Relaxed structures: BaGa2B2O7

In BaGa2B2O7, every Ga atom was replaced by Al, Sc or In. Each began in the structure of BaGa2B2O7, and the atoms and the lattice relaxed within its symmetry.

BaAl2B2O7 (Cmcm), relaxed in PBEsol (VASP):
{"group": "Cmcm", "cell": {"a": 11.693, "b": 8.61, "c": 5.637}, "sites": [["Al", "8g", 0.2078, 0.0813, 0.75], ["B", "8g", 0.1129, 0.3955, 0.75], ["Ba", "4c", 0, 0.1945, 0.25], ["O", "4c", 0, 0.3394, 0.75], ["O", "8e", 0.139, 0, 0], ["O", "8g", 0.1397, 0.4495, 0.25], ["O", "8g", 0.196, 0.2856, 0.75]]}

BaAl2B2O7 (Cmcm), relaxed in r2SCAN (VASP):
{"group": "Cmcm", "cell": {"a": 11.709, "b": 8.655, "c": 5.648}, "sites": [["Al", "8g", 0.2069, 0.0811, 0.75], ["B", "8g", 0.1134, 0.395, 0.75], ["Ba", "4c", 0, 0.1971, 0.25], ["O", "4c", 0, 0.3425, 0.75], ["O", "8e", 0.1403, 0, 0], ["O", "8g", 0.1419, 0.452, 0.25], ["O", "8g", 0.194, 0.2831, 0.75]]}

BaSc2B2O7 (Cmcm), relaxed in PBEsol (VASP):
{"group": "Cmcm", "cell": {"a": 12.622, "b": 8.467, "c": 5.965}, "sites": [["B", "8g", 0.1006, 0.4159, 0.25], ["Ba", "4c", 0, 0.1732, 0.75], ["O", "4c", 0, 0.3437, 0.25], ["O", "8e", 0.1372, 0, 0], ["O", "8g", 0.1167, 0.4247, 0.75], ["O", "8g", 0.1896, 0.3214, 0.25], ["Sc", "8g", 0.2199, 0.0862, 0.25]]}

BaSc2B2O7 (Cmcm), relaxed in r2SCAN (VASP):
{"group": "Cmcm", "cell": {"a": 12.665, "b": 8.523, "c": 6.014}, "sites": [["B", "8g", 0.1005, 0.4149, 0.75], ["Ba", "4c", 0, 0.1747, 0.25], ["O", "4c", 0, 0.3443, 0.75], ["O", "8e", 0.1379, 0, 0], ["O", "8g", 0.1168, 0.4273, 0.25], ["O", "8g", 0.1884, 0.3205, 0.75], ["Sc", "8g", 0.2198, 0.0861, 0.75]]}

BaIn2B2O7 (Cmcm), relaxed in PBEsol (VASP):
{"group": "Cmcm", "cell": {"a": 12.537, "b": 8.648, "c": 6.202}, "sites": [["B", "8g", 0.1015, 0.415, 0.25], ["Ba", "4c", 0, 0.174, 0.75], ["In", "8g", 0.2155, 0.0861, 0.25], ["O", "4c", 0, 0.3463, 0.25], ["O", "8e", 0.1262, 0, 0], ["O", "8g", 0.1173, 0.4276, 0.75], ["O", "8g", 0.1919, 0.3252, 0.25]]}

BaIn2B2O7 (Cmcm), relaxed in r2SCAN (VASP):
{"group": "Cmcm", "cell": {"a": 12.543, "b": 8.714, "c": 6.212}, "sites": [["B", "8g", 0.1017, 0.414, 0.25], ["Ba", "4c", 0, 0.1761, 0.75], ["In", "8g", 0.2153, 0.0869, 0.25], ["O", "4c", 0, 0.3469, 0.25], ["O", "8e", 0.1275, 0, 0], ["O", "8g", 0.1179, 0.4304, 0.75], ["O", "8g", 0.191, 0.3237, 0.25]]}

BaIn2B2O7 (Cmcm), held on the lattice of BaGa2B2O7, relaxed in HSE06 (VASP):
{"group": "Cmcm", "cell": {"a": 11.791, "b": 8.701, "c": 5.841}, "sites": [["B", "8g", 0.1038, 0.4107, 0.75], ["Ba", "4c", 0, 0.1808, 0.25], ["In", "8g", 0.213, 0.094, 0.75], ["O", "4c", 0, 0.3353, 0.75], ["O", "8e", 0.1202, 0, 0], ["O", "8g", 0.1143, 0.4347, 0.25], ["O", "8g", 0.201, 0.3272, 0.75]]}

BaIn2B2O7 (Cmcm), held on the lattice of BaGa2B2O7, relaxed in PBEsol (VASP):
{"group": "Cmcm", "cell": {"a": 11.727, "b": 8.685, "c": 5.785}, "sites": [["B", "8g", 0.1039, 0.4092, 0.75], ["Ba", "4c", 0, 0.1814, 0.25], ["In", "8g", 0.2135, 0.0939, 0.75], ["O", "4c", 0, 0.3306, 0.75], ["O", "8e", 0.1176, 0, 0], ["O", "8g", 0.1122, 0.4348, 0.25], ["O", "8g", 0.2038, 0.3283, 0.75]]}

BaIn2B2O7 (Cmcm), held on the lattice of BaGa2B2O7, relaxed in r2SCAN (VASP):
{"group": "Cmcm", "cell": {"a": 11.737, "b": 8.738, "c": 5.813}, "sites": [["B", "8g", 0.1041, 0.409, 0.75], ["Ba", "4c", 0, 0.1826, 0.25], ["In", "8g", 0.2131, 0.0943, 0.75], ["O", "4c", 0, 0.3321, 0.75], ["O", "8e", 0.1188, 0, 0], ["O", "8g", 0.1131, 0.4366, 0.25], ["O", "8g", 0.2028, 0.3273, 0.75]]}
